Relaxed structures: CuCoSnS4

In CuCoSnS4, one Co atom in 4 was replaced by Al, Fe or Sb. All runs used one cell of 28 atoms, in which the atoms and the lattice relaxed.

Al substituting for Co in CuCoSnS4 (Imma), 1 in 4, relaxed in r2SCAN:
{"group": "P2/m", "cell": {"a": 7.035, "b": 7.179, "c": 10.032, "beta": 90.11}, "sites": [["Al", "1b", 0, 0.5, 0], ["Co", "1c", 0, 0, 0.5], ["Co", "1e", 0.5, 0.5, 0], ["Co", "1g", 0.5, 0, 0.5], ["Cu", "2m", 0.2547, 0, 0.8786], ["Cu", "2n", 0.255, 0.5, 0.6131], ["S", "2m", 0.0037, 0, 0.731], ["S", "2m", 0.4952, 0, 0.7278], ["S", "2n", 0.0022, 0.5, 0.7573], ["S", "2n", 0.4959, 0.5, 0.7696], ["S", "4o", 0.2519, 0.2162, 0.5016], ["S", "4o", 0.2587, 0.2746, 0.999], ["Sn", "4o", 0.2516, 0.249, 0.2508]]}

Al substituting for Co in CuCoSnS4 (Imma), 1 in 4, relaxed in PBEsol:
{"group": "P2/m", "cell": {"a": 6.984, "b": 7.099, "c": 9.969, "beta": 90.3}, "sites": [["Al", "1b", 0, 0.5, 0], ["Co", "1c", 0, 0, 0.5], ["Co", "1e", 0.5, 0.5, 0], ["Co", "1g", 0.5, 0, 0.5], ["Cu", "2m", 0.2567, 0, 0.8767], ["Cu", "2n", 0.2565, 0.5, 0.6132], ["S", "2m", 0.0075, 0, 0.7285], ["S", "2m", 0.4929, 0, 0.725], ["S", "2n", 0.0062, 0.5, 0.7567], ["S", "2n", 0.4937, 0.5, 0.7721], ["S", "4o", 0.2523, 0.2134, 0.5027], ["S", "4o", 0.2614, 0.2748, 0.997], ["Sn", "4o", 0.2509, 0.2488, 0.2502]]}

Fe substituting for Co in CuCoSnS4 (Imma), 1 in 4, spin-polarized, relaxed in r2SCAN:
{"group": "P2/m", "cell": {"a": 7.008, "b": 7.157, "c": 9.993, "beta": 90.1}, "sites": [["Co", "1c", 0, 0, 0.5], ["Co", "1e", 0.5, 0.5, 0], ["Co", "1g", 0.5, 0, 0.5], ["Cu", "2m", 0.2532, 0, 0.8811], ["Cu", "2n", 0.2515, 0.5, 0.6171], ["Fe", "1b", 0, 0.5, 0], ["S", "2m", 0.005, 0, 0.7306], ["S", "2m", 0.4963, 0, 0.7296], ["S", "2n", 0.0049, 0.5, 0.7676], ["S", "2n", 0.4962, 0.5, 0.7697], ["S", "4o", 0.2503, 0.2176, 0.502], ["S", "4o", 0.2521, 0.2795, 0.9978], ["Sn", "4o", 0.2496, 0.2496, 0.2501]]}

Fe substituting for Co in CuCoSnS4 (Imma), 1 in 4, spin-polarized, relaxed in PBEsol:
{"group": "P2/m", "cell": {"a": 6.942, "b": 7.046, "c": 9.948, "beta": 90.05}, "sites": [["Co", "1a", 0, 0, 0], ["Co", "1f", 0, 0.5, 0.5], ["Co", "1h", 0.5, 0.5, 0.5], ["Cu", "2m", 0.2505, 0, 0.62], ["Cu", "2n", 0.2491, 0.5, 0.8809], ["Fe", "1d", 0.5, 0, 0], ["S", "2m", 0.009, 0, 0.7734], ["S", "2m", 0.4919, 0, 0.7736], ["S", "2n", 0.0087, 0.5, 0.7266], ["S", "2n", 0.491, 0.5, 0.7274], ["S", "4o", 0.2498, 0.284, 0.5032], ["S", "4o", 0.2503, 0.2176, 0.9973], ["Sn", "4o", 0.2494, 0.2508, 0.2499]]}

Sb substituting for Co in CuCoSnS4 (Imma), 1 in 4, spin-polarized, relaxed in r2SCAN:
{"group": "P2/m", "cell": {"a": 7.16, "b": 7.258, "c": 10.076, "beta": 90.23}, "sites": [["Co", "1a", 0, 0, 0], ["Co", "1f", 0, 0.5, 0.5], ["Co", "1h", 0.5, 0.5, 0.5], ["Cu", "2m", 0.2303, 0, 0.6088], ["Cu", "2n", 0.2491, 0.5, 0.8732], ["S", "2m", 0.0005, 0, 0.7705], ["S", "2m", 0.4987, 0, 0.2631], ["S", "2n", 0.0057, 0.5, 0.7261], ["S", "2n", 0.4982, 0.5, 0.2705], ["S", "4o", 0.2267, 0.2397, 0.0001], ["S", "4o", 0.2421, 0.2845, 0.5035], ["Sb", "1d", 0.5, 0, 0], ["Sn", "4o", 0.2447, 0.2525, 0.2559]]}

Sb substituting for Co in CuCoSnS4 (Imma), 1 in 4, spin-polarized, relaxed in PBEsol (doubtful):
{"group": "P2/m", "cell": {"a": 7.093, "b": 7.164, "c": 10.028, "beta": 90.23}, "sites": [["Co", "1c", 0, 0, 0.5], ["Co", "1e", 0.5, 0.5, 0], ["Co", "1g", 0.5, 0, 0.5], ["Cu", "2m", 0.2581, 0, 0.87], ["Cu", "2n", 0.2679, 0.5, 0.6083], ["S", "2m", 0.0046, 0, 0.7282], ["S", "2m", 0.4936, 0, 0.7224], ["S", "2n", 0.0032, 0.5, 0.7358], ["S", "2n", 0.4961, 0.5, 0.7718], ["S", "4o", 0.2546, 0.2107, 0.504], ["S", "4o", 0.2812, 0.261, 0.9983], ["Sb", "1b", 0, 0.5, 0], ["Sn", "4o", 0.2534, 0.2476, 0.2543]]}
